Relaxed structures: CaNbGe

In CaNbGe, a fraction x of the Ge atoms was replaced by Sn. Every composition used one cell of 12 atoms with 4 of these sites, and the atoms and the lattice relaxed.

CaNbGe (I4/mmm), relaxed in r2SCAN:
{"group": "I4/mmm", "cell": {"a": 4.029, "c": 16.203}, "sites": [["Ca", "4e", 0, 0, 0.1743], ["Ge", "4e", 0, 0, 0.3804], ["Nb", "4c", 0, 0.5, 0]]}

CaNbGe (I4/mmm), relaxed in PBEsol:
{"group": "I4/mmm", "cell": {"a": 3.976, "c": 16.139}, "sites": [["Ca", "4e", 0, 0, 0.1749], ["Ge", "4e", 0, 0, 0.3803], ["Nb", "4c", 0, 0.5, 0]]}

Ca4Nb4SnGe3 (Amm2), relaxed in PBEsol:
{"group": "Amm2", "cell": {"a": 5.683, "b": 5.682, "c": 16.334}, "sites": [["Ca", "2a", 0, 0, 0.1771], ["Ca", "2a", 0, 0, 0.8282], ["Ca", "2b", 0.5, 0, 0.3258], ["Ca", "2b", 0.5, 0, 0.6769], ["Ge", "2a", 0, 0, 0.3814], ["Ge", "2b", 0.5, 0, 0.1169], ["Ge", "2b", 0.5, 0, 0.8792], ["Nb", "8f", 0.2538, 0.2468, 0.9976], ["Sn", "2a", 0, 0, 0.6243]]}

Ca2Nb2SnGe (Cmcm), relaxed in PBEsol:
{"group": "Cmcm", "cell": {"a": 5.735, "b": 16.525, "c": 5.743}, "sites": [["Ca", "4c", 0, 0.077, 0.75], ["Ca", "4c", 0, 0.4263, 0.75], ["Ge", "4c", 0, 0.3659, 0.25], ["Nb", "8d", 0.25, 0.25, 0], ["Sn", "4c", 0, 0.1243, 0.25]]}

Ca4Nb4Sn3Ge (Amm2), relaxed in PBEsol:
{"group": "Amm2", "cell": {"a": 5.794, "b": 5.792, "c": 16.683}, "sites": [["Ca", "2a", 0, 0, 0.1728], ["Ca", "2a", 0, 0, 0.8209], ["Ca", "2b", 0.5, 0, 0.3245], ["Ca", "2b", 0.5, 0, 0.6734], ["Ge", "2a", 0, 0, 0.6177], ["Nb", "8f", 0.2448, 0.2452, 0.5026], ["Sn", "2a", 0, 0, 0.3763], ["Sn", "2b", 0.5, 0, 0.1247], ["Sn", "2b", 0.5, 0, 0.8793]]}

CaNbSn (I4/mmm), relaxed in r2SCAN:
{"group": "I4/mmm", "cell": {"a": 4.196, "c": 16.932}, "sites": [["Ca", "4e", 0, 0, 0.174], ["Nb", "4c", 0, 0.5, 0], ["Sn", "4e", 0, 0, 0.3776]]}

CaNbSn (I4/mmm), relaxed in PBEsol:
{"group": "I4/mmm", "cell": {"a": 4.13, "c": 16.855}, "sites": [["Ca", "4e", 0, 0, 0.1751], ["Nb", "4c", 0, 0.5, 0], ["Sn", "4e", 0, 0, 0.3773]]}
